Relaxed structures: NiNb2S4Se2

Shear strain was applied to NiNb2S4Se2 between [001] and [010]. The strain is the decrease of the right angle between them, in hundredths of a radian. Indices refer to the conventional cell of the ordered crystal (C2/m). Only the atoms relaxed in the strained cells.

NiNb2S4Se2 (C2/m), relaxed in rVV10:
{"group": "C2/m", "cell": {"a": 12.239, "b": 3.35, "c": 9.965, "beta": 116.24}, "sites": [["Nb", "4i", 0.1797, 0.5, 0.2893], ["Ni", "2a", 0, 0, 0], ["S", "4i", 0.1639, 0.5, 0.5452], ["S", "4i", 0.201, 0, 0.1161], ["Se", "4i", 0.0039, 0, 0.765]]}

NiNb2S4Se2 (C2/m), +1.2% shear strain between [001] and [010], relaxed in r2SCAN+D3(BJ):
{"group": "P-1", "cell": {"a": 3.312, "b": 6.264, "c": 9.11, "alpha": 97.71, "beta": 99.92, "gamma": 105.03}, "sites": [["Nb", "2i", 0.3864, 0.0704, 0.7105], ["Ni", "1a", 0, 0, 0], ["S", "2i", 0.0759, 0.2847, 0.8842], ["S", "2i", 0.1219, 0.784, 0.4553], ["Se", "2i", 0.2396, 0.2396, 0.2341]]}

NiNb2S4Se2 (C2/m), +1.2% shear strain between [001] and [010], relaxed in rVV10:
{"group": "P-1", "cell": {"a": 3.35, "b": 6.336, "c": 9.238, "alpha": 97.75, "beta": 99.9, "gamma": 105.02}, "sites": [["Nb", "2i", 0.3863, 0.0701, 0.7107], ["Ni", "1a", 0, 0, 0], ["S", "2i", 0.0763, 0.2859, 0.8839], ["S", "2i", 0.121, 0.7826, 0.4548], ["Se", "2i", 0.2415, 0.2429, 0.235]]}

NiNb2S4Se2 (C2/m), +2.4% shear strain between [001] and [010], relaxed in r2SCAN+D3(BJ):
{"group": "P-1", "cell": {"a": 3.312, "b": 6.255, "c": 9.095, "alpha": 97.93, "beta": 99.39, "gamma": 104.74}, "sites": [["Nb", "2i", 0.3822, 0.0703, 0.7104], ["Ni", "1a", 0, 0, 0], ["S", "2i", 0.0672, 0.2845, 0.8842], ["S", "2i", 0.1241, 0.7839, 0.4553], ["Se", "2i", 0.2423, 0.2397, 0.2341]]}

NiNb2S4Se2 (C2/m), +2.4% shear strain between [001] and [010], relaxed in rVV10:
{"group": "P-1", "cell": {"a": 3.35, "b": 6.328, "c": 9.223, "alpha": 97.97, "beta": 99.37, "gamma": 104.74}, "sites": [["Nb", "2i", 0.3821, 0.0699, 0.7107], ["Ni", "1a", 0, 0, 0], ["S", "2i", 0.0675, 0.2857, 0.8839], ["S", "2i", 0.1234, 0.7825, 0.4548], ["Se", "2i", 0.244, 0.243, 0.235]]}

NiNb2S4Se2 (C2/m), +3.6% shear strain between [001] and [010], relaxed in r2SCAN+D3(BJ):
{"group": "P-1", "cell": {"a": 3.313, "b": 6.247, "c": 9.08, "alpha": 98.15, "beta": 98.86, "gamma": 104.46}, "sites": [["Nb", "2i", 0.3779, 0.0701, 0.7103], ["Ni", "1a", 0, 0, 0], ["S", "2i", 0.0583, 0.2842, 0.8841], ["S", "2i", 0.1264, 0.7838, 0.4552], ["Se", "2i", 0.245, 0.2398, 0.2339]]}

NiNb2S4Se2 (C2/m), +3.6% shear strain between [001] and [010], relaxed in rVV10:
{"group": "P-1", "cell": {"a": 3.351, "b": 6.319, "c": 9.207, "alpha": 98.19, "beta": 98.83, "gamma": 104.46}, "sites": [["Nb", "2i", 0.3777, 0.0697, 0.7106], ["Ni", "1a", 0, 0, 0], ["S", "2i", 0.0586, 0.2854, 0.8838], ["S", "2i", 0.1257, 0.7824, 0.4547], ["Se", "2i", 0.2466, 0.2432, 0.2349]]}
